Computed properties of V3WRh8 (C2/m)

V3WRh8 was modelled from CrRh2 (I4/mmm) by replacing Cr by W, then replacing 75% of the W by V in an ordered pattern.

How was it computed?
Structure relaxed by r2SCAN in our DFT code. Also run on that structure: the hybrid HSE06 (our DFT code) and the hybrid HISS+SOC (our DFT code). Relaxed separately: PBEsol (our DFT code).

Computing times, on virtual CPUs of a shared AMD EPYC server
Method | k-points | One run
r2SCAN (our DFT code) | 6×6×6 | 2.1 min on 1 CPU
r2SCAN (VASP) | 6×6×6 | not given
PBEsol (our DFT code) | 6×6×6 | 70 s on 1 CPU
r2SCAN+SOC (our DFT code) | 6×6×6 | 1.7 min on 4 CPUs
HSE06 (our DFT code) | 6×6×6 | 96 s on 8 CPUs
HISS+SOC (our DFT code) | 6×6×6 | 14 min on 16 CPUs
PBEsol+DMFT (w2dynamics) | 6×6×6 | not given
One run is the wall time to compute the 12-atom cell from scratch, at fixed geometry with those k-points, plus any analysis of its bands, orbitals and charges, which differs between methods. DMFT's k-points and times are for primitive cells, which can have fewer atoms, and one run covers its bands and all the iterations of its loop.

HSE06 tends to make a metal's bands too wide and its moments too large, so a GGA is often nearer to measurement. HISS+SOC tends to make a metal's bands too wide and its moments too large, so a GGA is often nearer to measurement. HISS is a doubly range-separated hybrid on PBE, with exact exchange only at middle range. The density of states is a broadened average over interpolated bands, and can be 20% or more from the value at the Fermi level itself.

Where are the atoms?
{"space_group": "C2/m (No. 12)", "abc_angstrom": [7.685, 7.699, 5.911], "angles": [90, 108.94, 90], "sites": [["V", "2a", 0, 0, 0], ["V", "4e", 0.25, 0.25, 0], ["W", "2b", 0, 0.5, 0], ["Rh", "4i", 0.327, 0, 0.3184], ["Rh", "8j", 0.08, 0.2475, 0.3191], ["Rh", "4i", 0.1679, 0, 0.6833]]}

What does the calculation predict?
Property | Method and value
Formation energy (eV/atom) | r2SCAN gives −0.286, PBEsol gives −0.266
Volume per atom (Å³) | r2SCAN gives 13.78, PBEsol gives 13.56
Bulk modulus (GPa) | PBEsol gives 269
Density of states within 0.4 eV of E_F (states/eV per atom) | r2SCAN gives 1.00, HSE06 gives 0.73, PBEsol gives 1.06, HISS+SOC gives 0.62
Shear modulus (GPa) | PBEsol gives 117
Debye temperature from elasticity (K) | PBEsol gives 438

It has no band gap in r2SCAN, and the states at the Fermi level are mainly Rh d and V d. It has none in HSE06 or HISS+SOC either. The machine-learned potential PET-MAD-S 1.6 disagrees on the shear modulus, giving 84 GPa. Dynamical mean-field theory (PBEsol+DMFT in w2dynamics; U = 4.5 eV and J = 0.67 eV on Rh d; U = 4.9 eV and J = 0.64 eV on V d) describes the paramagnet at 600 K. Such results depend on U and J. The paramagnet is a Fermi liquid. It has a mass enhancement of 1.2 and no large unscreened d moment.

What is known of its stability?
At 0 K, PBEsol finds no imaginary vibration at the zone centre.